Relaxed structures: InNaO

Biaxial strain was applied to InNaO in the (110) plane. Positive strain is tensile. Indices refer to the conventional cell of the ordered crystal (P4/mmm). The atoms and the rest of the lattice relaxed, so that the only stress is the imposed one.

InNaO (P4/mmm), +0.75% biaxial strain in the (110) plane, relaxed in PBEsol (VASP):
{"group": "Cmmm", "cell": {"a": 4.711, "b": 4.769, "c": 4.478}, "sites": [["In", "2d", 0, 0, 0.5], ["Na", "2b", 0, 0.5, 0], ["O", "2a", 0, 0, 0]]}

InNaO (P4/mmm), +1.5% biaxial strain in the (110) plane, relaxed in PBEsol (VASP):
{"group": "Cmmm", "cell": {"a": 4.691, "b": 4.804, "c": 4.512}, "sites": [["In", "2d", 0, 0, 0.5], ["Na", "2b", 0, 0.5, 0], ["O", "2a", 0, 0, 0]]}

InNaO (P4/mmm), +2.25% biaxial strain in the (110) plane, relaxed in PBEsol (VASP):
{"group": "Cmmm", "cell": {"a": 4.673, "b": 4.84, "c": 4.545}, "sites": [["In", "2d", 0, 0, 0.5], ["Na", "2b", 0, 0.5, 0], ["O", "2a", 0, 0, 0]]}

InNaO (P4/mmm), +2.25% biaxial strain in the (110) plane, other dimensions held, relaxed in PBEsol (VASP):
{"group": "Cmmm", "cell": {"a": 4.733, "b": 4.84, "c": 4.545}, "sites": [["In", "2d", 0, 0, 0.5], ["Na", "2b", 0, 0.5, 0], ["O", "2a", 0, 0, 0]]}
